Computed properties of Fe3Co2Ni3 (P4mm)

The starting structure is that of Fe (Im-3m), with 3/8 of the Fe replaced by Ni and 1/4 of the Fe replaced by Co in one ordered arrangement.

How was it computed?
Structure relaxed by PBEsol in a DFT program. Also run on that structure: the hybrid HSE06. Relaxed separately: the machine-learned potential SevenNet-l3i5.

Computing times, on virtual CPUs of a shared AMD EPYC server
Method | k-points | One run
PBEsol | 15×15×3 | 2.2 min on 1 CPU
r2SCAN | 15×15×3 | 1.9 min on 1 CPU
HSE06 | 14×14×3 | 2.6 min on 16 CPUs
SevenNet-l3i5 | n/a | under 1 s on 1 CPU
One run is the wall time to compute the 8-atom cell from scratch, at fixed geometry with those k-points, plus any analysis of its bands, orbitals and charges, which differs between methods.

HSE06 tends to make a metal's bands too wide and its moments too large, so a GGA is often nearer to measurement. The density of states is a broadened average over interpolated bands, and can be 20% or more from the value at the Fermi level itself. Bulk Fe3Co2Ni3 was computed with parallel spins. At its relaxed geometry under PBEsol, the lower of two antiparallel starts ends within 15 meV per magnetic atom, so the true order is left open.

Where are the atoms?
The crystal is tetragonal, P4mm (No. 99), with a = 2.438 Å, c = 14.373 Å. Its sites are Fe 1b (1/2, 1/2, 0.8782), 1a (0, 0, 0.7462), 1a (0, 0, 0.2521); Co 1a (0, 0, 0.0056), 1b (1/2, 1/2, 0.6178); Ni 1a (0, 0, 0.4987), 1b (1/2, 1/2, 0.3749), 1b (1/2, 1/2, 0.1266).

What does the calculation predict?
Formation energy (eV/atom): PBEsol gives 0.020, SevenNet-l3i5 gives −0.012
Spin moment per atom (μB): PBEsol gives 1.54, HSE06 gives 1.82
Volume per atom (Å³): PBEsol gives 10.68, SevenNet-l3i5 gives 10.66
Bulk modulus (GPa): PBEsol gives 207, SevenNet-l3i5 gives 184
Density of states at E_F (states/eV per atom): PBEsol gives 1.09, HSE06 gives 0.40
Shear modulus (GPa): PBEsol gives 69, SevenNet-l3i5 gives 99

It has no band gap in PBEsol, and the states at the Fermi level are mainly Fe d, Co d and Ni d. It has none in HSE06 either.

What is known of its stability?
At 0 K, PBEsol finds no imaginary vibration at the zone centre, though r2SCAN in a DFT program finds it unstable against strain.